Ag7Cu (Pmmm)

This crystal was derived from Ag7Cu (P4/mmm) by relaxing it anew from a structure of space group Pmmm.

How was it computed?
Structure relaxed by r2SCAN in the program VASP. Relaxed separately: PBEsol (Quantum ESPRESSO) and the machine-learned potential PET-OMAD-S.

Computing times, on virtual CPUs of a shared Intel Xeon server
Method | k-points | One run
r2SCAN (VASP) | 12×6×4 | not given
r2SCAN (GPAW) | 12×6×4 | 2.9 min on 8 CPUs
PBEsol (Quantum ESPRESSO) | 12×6×4 | not given
PET-OMAD-S | n/a | under 1 s on 1 CPU
One run is the wall time to compute the 8-atom cell from scratch, at fixed geometry with those k-points, plus any analysis of its bands, orbitals and charges, which differs between methods.

The density of states is a broadened average over interpolated bands, and can be 20% or more from the value at the Fermi level itself.

What does the calculation predict?
Property | r2SCAN | PBEsol | PET-OMAD-S
Formation energy (eV/atom) | 0.042 | 0.037 | 0.039
Volume per atom (Å³) | 16.62 | 16.04 | 16.01
Bulk modulus (GPa) | n/a | n/a | 118
Density of states at E_F (states/eV per atom) | 0.26 | 0.27 | n/a

It has no band gap in r2SCAN, and the states at the Fermi level are mainly Ag p and Ag d. The tight-binding model GFN1-xTB disagrees on the volume per atom, giving 18.35 Å³.

What is known of its stability?
At 0 K, PET-OMAD-S finds no imaginary vibration in a supercell of 64 atoms. In r2SCAN another structure, of space group P4/mmm, lies 14 meV/atom lower.

Where are the atoms?
Orthorhombic, Pmmm (No. 47), with a = 2.904 Å, b = 5.814 Å, c = 7.876 Å
Cu 1a (0, 0, 0)
Ag 1c (0, 0, 1/2), 1e (0, 1/2, 0), 1g (0, 1/2, 1/2), 4v (1/2, 0.242, 0.240)